IrNTe (P21/c)

This crystal was modelled from IrPTe (P21/c) by replacing P by N.

Method
r2SCAN: meta-GGA DFT (VASP), gave the structure
HSE06: hybrid DFT (VASP), at the r2SCAN geometry
PBEsol: plane-wave DFT (VASP), relaxed for itself
PET-MAD-S 1.6: machine-learned potential, relaxed for itself

Computing times, on virtual CPUs of a shared Intel Xeon server
Method | k-points | One run
r2SCAN (VASP) | 4×4×4 | 3.4 min on 2 CPUs
PBEsol (VASP) | 4×4×4 | 2.7 min on 1 CPU
revTPSS (VASP) | 4×4×4 | 3.3 min on 2 CPUs
mBEEF (VASP) | 4×4×4 | 2.9 min on 2 CPUs
HSE06 (VASP) | 2×2×2 | 4.9 min on 4 CPUs
RS-DDH (VASP) | 2×2×2 | 3.2 min on 4 CPUs
PET-MAD-S 1.6 | n/a | under 1 s on 1 CPU
One run is the wall time to compute the 12-atom cell from scratch, at fixed geometry with those k-points, plus any analysis of its bands, orbitals and charges, which differs between methods. One run of RS-DDH (VASP) leaves out the run for its permittivity.

Spin-orbit coupling is left out of the properties listed below, though the crystal holds Ir and Te.

Properties
Band gap (eV): r2SCAN gives 0.90, HSE06 gives 1.65, PBEsol gives 0.73
Formation energy (eV/atom): r2SCAN gives 0.268, PBEsol gives 0.260, PET-MAD-S 1.6 gives 0.328
Volume per atom (Å³): r2SCAN gives 15.58, PBEsol gives 15.29, PET-MAD-S 1.6 gives 15.68
Bulk modulus (GPa): r2SCAN gives 191, PBEsol gives 199, PET-MAD-S 1.6 gives 178
Harmonic-mean electron mass (m_e): r2SCAN gives 0.637, PBEsol gives 0.673
Harmonic-mean hole mass (m_e): r2SCAN gives 0.64

In r2SCAN the gap is indirect; the valence edge is mainly N p and Ir d; the conduction edge is mainly Ir d. In Quantum ESPRESSO, PBEsol gives a formation energy of 0.329 eV/atom (while in VASP it gives 0.260 eV/atom) and a harmonic-mean electron mass of 0.749 m_e (while in VASP it gives 0.673 m_e).

Stability
At 0 K, PBEsol finds no imaginary vibration at the zone centre. In r2SCAN it is unstable against its elements.

Structure
Monoclinic, P21/c (No. 14), with a = 5.805 Å, b = 5.680 Å, c = 5.805 Å, β = 102.3°
N 4e (0.137, 0.392, 0.351)
Te 4e (0.324, 0.599, 0.165)
Ir 4e (0.219, 0.022, 0.231)